Orthorhombic Sr4In2Zn6Sn3Ge5 from first principles

This crystal was derived from Sr2InAu3Sn4 (P-4m2) by replacing 62.5% of the Sn by Ge in an ordered pattern, then replacing Au by Zn.

Our DFT code relaxed the cell in r2SCAN, with our DFT code's soft PAW datasets, plane waves to 500 eV, Gaussian smearing of 0.1 eV. A copy was also relaxed with PBEsol (our DFT code) and the machine-learned potential PET-MAD-S 1.6.

Computing times, on virtual CPUs of a shared AMD EPYC server
Method | k-points | One run
r2SCAN (our DFT code) | 5×5×5 | 2.9 min on 2 CPUs
r2SCAN (VASP) | 5×5×5 | not given
PBEsol (our DFT code) | 5×5×5 | 3.9 min on 1 CPU
r2SCAN+SOC (our DFT code) | 5×5×5 | 2.9 min on 6 CPUs
HSE06 (our DFT code) | 5×5×5 | 4.2 min on 16 CPUs
PET-MAD-S 1.6 | n/a | under 1 s on 1 CPU
One run is the wall time to compute the 20-atom cell from scratch, at fixed geometry with those k-points, plus any analysis of its bands, orbitals and charges, which differs between methods.

The density of states is a broadened average over interpolated bands, and can be 20% or more from the value at the Fermi level itself.

data_Sr4In2Zn6Sn3Ge5
_symmetry_space_group_name_H-M 'Fmm2'
_symmetry_Int_Tables_number 42
_cell_length_a 9.163
_cell_length_b 9.275
_cell_length_c 21.77
_cell_angle_alpha 90
_cell_angle_beta 90
_cell_angle_gamma 90
loop_
_atom_site_label
_atom_site_fract_x
_atom_site_fract_y
_atom_site_fract_z
Sr1 0.25 0.25 0.3788
Sr2 0 0 0.6245
Sr3 0 0 0.1187
In1 0.2402 0 0.2469
Ge1 0.2523 0 0.0015
Sn1 0 0.2542 0.0007
Ge2 0.25 0.25 0.1796
Ge3 0 0 0.32
Sn2 0 0 0.8196
Zn1 0 0.2431 0.2476
Zn2 0.25 0.25 0.0664
Zn3 0 0 0.4339
Zn4 0 0 0.9402

At 0 K, PET-MAD-S 1.6 finds no imaginary vibration in a supercell of 80 atoms.

Method | Formation energy (eV/atom) | Volume per atom (Å³) | Bulk modulus (GPa) | Density of states within 0.4 eV of E_F (states/eV per atom)
r2SCAN | −0.368 | 23.13 | n/a | 0.18
PBEsol | −0.349 | 22.59 | n/a | 0.22
PET-MAD-S 1.6 | −0.380 | 23.10 | 53 | n/a

It has no band gap in r2SCAN. It has none in HSE06 either. With 7×7×7 k-points in place of 5×5×5, r2SCAN gives a density of states within 0.4 eV of E_F of 0.20 states/eV per atom.